Relaxed structures: Y3LuO6

In Y3LuO6, one Y atom in 9 (site 1 of 3) was replaced by Ba or La. All runs used one cell of 30 atoms, in which the atoms and the lattice relaxed.

Ba substituting for Y (site 1 of 3) in Y3LuO6 (R3), 1 in 9, spin-polarized, relaxed in PBE (VASP):
30
Lattice="-2.9062 5.0337 0 2.9062 5.0337 0 0 0 -15.2716" pbc="T T T"
Y 0 3.356 -14.856
O 0.827 5.253 -13.968
O -1.677 6.725 -13.968
O 0.85 8.157 -13.968
Y 0 0 -13.179
Lu 0 6.712 -12.433
O -1.173 5.066 -11.51
O 2.012 6.519 -11.51
O -0.839 8.55 -11.51
Y 0 3.356 -10.656
Y 0 0 -9.928
O 0.811 1.844 -8.949
O -1.714 3.41 -8.949
O 0.904 4.814 -8.949
Y 0 6.712 -8.037
Lu 0 3.356 -7.433
O -0.36 5.166 -6.367
O 1.519 7.173 -6.367
O -1.159 7.796 -6.367
Ba 0 0 -5.759
Y 0 6.712 -4.604
O 1.152 5.094 -3.61
O -1.977 6.523 -3.61
O 0.825 8.518 -3.61
Y 0 3.356 -2.825
Lu 0 0 -2.202
O -0.796 1.827 -1.179
O 1.722 3.431 -1.179
O -0.926 4.81 -1.179
Y 0 6.712 -0.414

La substituting for Y (site 1 of 3) in Y3LuO6 (R3), 1 in 9, relaxed in PBE (VASP):
30
Lattice="-2.8965 5.0168 0 2.8965 5.0168 0 0 0 -15.1286" pbc="T T T"
Y 0 3.345 -14.74
O 0.826 5.23 -13.844
O -1.677 6.703 -13.844
O 0.851 8.134 -13.844
Y 0 0 -13.017
Lu 0 6.689 -12.29
O -1.171 5.057 -11.368
O 1.999 6.491 -11.368
O -0.828 8.519 -11.368
Y 0 3.345 -10.507
Y 0 0 -9.765
O 0.815 1.854 -8.814
O -1.699 3.385 -8.814
O 0.884 4.796 -8.814
Y 0 6.689 -7.937
Lu 0 3.345 -7.28
O -0.648 5.158 -6.296
O 1.65 6.894 -6.296
O -1.002 8.016 -6.296
La 0 0 -5.573
Y 0 6.689 -4.609
O 1.198 5.045 -3.703
O -2.023 6.473 -3.703
O 0.824 8.549 -3.703
Y 0 3.345 -2.865
Lu 0 0 -2.174
O -0.808 1.827 -1.231
O 1.719 3.403 -1.231
O -0.91 4.804 -1.231
Y 0 6.689 -0.403
